Relaxed structures: NbRu3O8

Biaxial strain was applied to NbRu3O8 in the (001) plane. Positive strain is tensile. Indices refer to the conventional cell of the ordered crystal (C2/m). On the tetragonal axes of the simpler crystal in which Nb and Ru aren't told apart, (001) is of the type {100}. The atoms and the rest of the lattice relaxed, so that the only stress is the imposed one.

NbRu3O8 (C2/m), unstable to distortion according to a learned potential, relaxed in r2SCAN (VASP):
{"group": "C2/m", "cell": {"a": 9.212, "b": 6.119, "c": 4.618, "beta": 90.94}, "sites": [["Nb", "2a", 0, 0, 0], ["O", "4i", 0.1502, 0.5, 0.3035], ["O", "4i", 0.1541, 0, 0.3052], ["O", "8j", 0.1006, 0.2442, 0.7996], ["Ru", "2b", 0, 0.5, 0], ["Ru", "4f", 0.25, 0.25, 0.5]]}

NbRu3O8 (C2/m), unstable to distortion according to a learned potential, relaxed in PBEsol (Quantum ESPRESSO):
{"group": "C2/m", "cell": {"a": 9.227, "b": 6.025, "c": 4.625, "beta": 91.02}, "sites": [["Nb", "2a", 0, 0, 0], ["O", "4i", 0.1501, 0.5, 0.3024], ["O", "4i", 0.1536, 0, 0.3058], ["O", "8j", 0.1017, 0.2456, 0.7978], ["Ru", "2b", 0, 0.5, 0], ["Ru", "4f", 0.25, 0.25, 0.5]]}

NbRu3O8 (C2/m), -1% biaxial strain in the (001) plane, relaxed in r2SCAN (VASP):
{"group": "C2/m", "cell": {"a": 9.119, "b": 6.059, "c": 4.687, "beta": 90.93}, "sites": [["Nb", "2a", 0, 0, 0], ["O", "4i", 0.1476, 0.5, 0.3067], ["O", "4i", 0.151, 0, 0.309], ["O", "8j", 0.1037, 0.2443, 0.8033], ["Ru", "2b", 0, 0.5, 0], ["Ru", "4f", 0.25, 0.25, 0.5]]}

NbRu3O8 (C2/m), -1% biaxial strain in the (001) plane, relaxed in PBEsol (Quantum ESPRESSO):
{"group": "C2/m", "cell": {"a": 9.134, "b": 5.965, "c": 4.696, "beta": 90.95}, "sites": [["Nb", "2a", 0, 0, 0], ["O", "4i", 0.1471, 0.5, 0.3054], ["O", "4i", 0.1499, 0, 0.3098], ["O", "8j", 0.105, 0.2458, 0.8019], ["Ru", "2b", 0, 0.5, 0], ["Ru", "4f", 0.25, 0.25, 0.5]]}

NbRu3O8 (C2/m), +1% biaxial strain in the (001) plane, relaxed in r2SCAN (VASP):
{"group": "C2/m", "cell": {"a": 9.303, "b": 6.181, "c": 4.549, "beta": 90.93}, "sites": [["Nb", "2a", 0, 0, 0], ["O", "4i", 0.1525, 0.5, 0.3006], ["O", "4i", 0.1566, 0, 0.302], ["O", "8j", 0.098, 0.2442, 0.7965], ["Ru", "2b", 0, 0.5, 0], ["Ru", "4f", 0.25, 0.25, 0.5]]}

NbRu3O8 (C2/m), +1% biaxial strain in the (001) plane, relaxed in PBEsol (Quantum ESPRESSO):
{"group": "C2/m", "cell": {"a": 9.319, "b": 6.085, "c": 4.552, "beta": 91.03}, "sites": [["Nb", "2a", 0, 0, 0], ["O", "4i", 0.1526, 0.5, 0.2995], ["O", "4i", 0.1564, 0, 0.3024], ["O", "8j", 0.0989, 0.2455, 0.7944], ["Ru", "2b", 0, 0.5, 0], ["Ru", "4f", 0.25, 0.25, 0.5]]}

NbRu3O8 (C2/m), +2% biaxial strain in the (001) plane, relaxed in r2SCAN (VASP):
{"group": "C2/m", "cell": {"a": 9.395, "b": 6.243, "c": 4.478, "beta": 90.9}, "sites": [["Nb", "2a", 0, 0, 0], ["O", "4i", 0.1543, 0.5, 0.2979], ["O", "4i", 0.1585, 0, 0.2994], ["O", "8j", 0.0958, 0.2443, 0.7939], ["Ru", "2b", 0, 0.5, 0], ["Ru", "4f", 0.25, 0.25, 0.5]]}

NbRu3O8 (C2/m), +2% biaxial strain in the (001) plane, relaxed in PBEsol (Quantum ESPRESSO):
{"group": "C2/m", "cell": {"a": 9.411, "b": 6.146, "c": 4.479, "beta": 91.02}, "sites": [["Nb", "2a", 0, 0, 0], ["O", "4i", 0.1545, 0.5, 0.297], ["O", "4i", 0.1586, 0, 0.2997], ["O", "8j", 0.0966, 0.2455, 0.7917], ["Ru", "2b", 0, 0.5, 0], ["Ru", "4f", 0.25, 0.25, 0.5]]}

NbRu3O8 (C2/m), +2% biaxial strain in the (001) plane, other dimensions held, relaxed in r2SCAN (VASP):
{"group": "C2/m", "cell": {"a": 9.395, "b": 6.243, "c": 4.618, "beta": 90.97}, "sites": [["Nb", "2a", 0, 0, 0], ["O", "4i", 0.1517, 0.5, 0.3023], ["O", "4i", 0.156, 0, 0.3041], ["O", "8j", 0.0985, 0.2429, 0.7989], ["Ru", "2b", 0, 0.5, 0], ["Ru", "4f", 0.25, 0.25, 0.5]]}

NbRu3O8 (C2/m), +2% biaxial strain in the (001) plane, other dimensions held, relaxed in PBEsol (Quantum ESPRESSO):
{"group": "C2/m", "cell": {"a": 9.411, "b": 6.146, "c": 4.625, "beta": 91.04}, "sites": [["Nb", "2a", 0, 0, 0], ["O", "4i", 0.1519, 0.5, 0.3017], ["O", "4i", 0.1558, 0, 0.305], ["O", "8j", 0.0995, 0.2444, 0.7971], ["Ru", "2b", 0, 0.5, 0], ["Ru", "4f", 0.25, 0.25, 0.5]]}
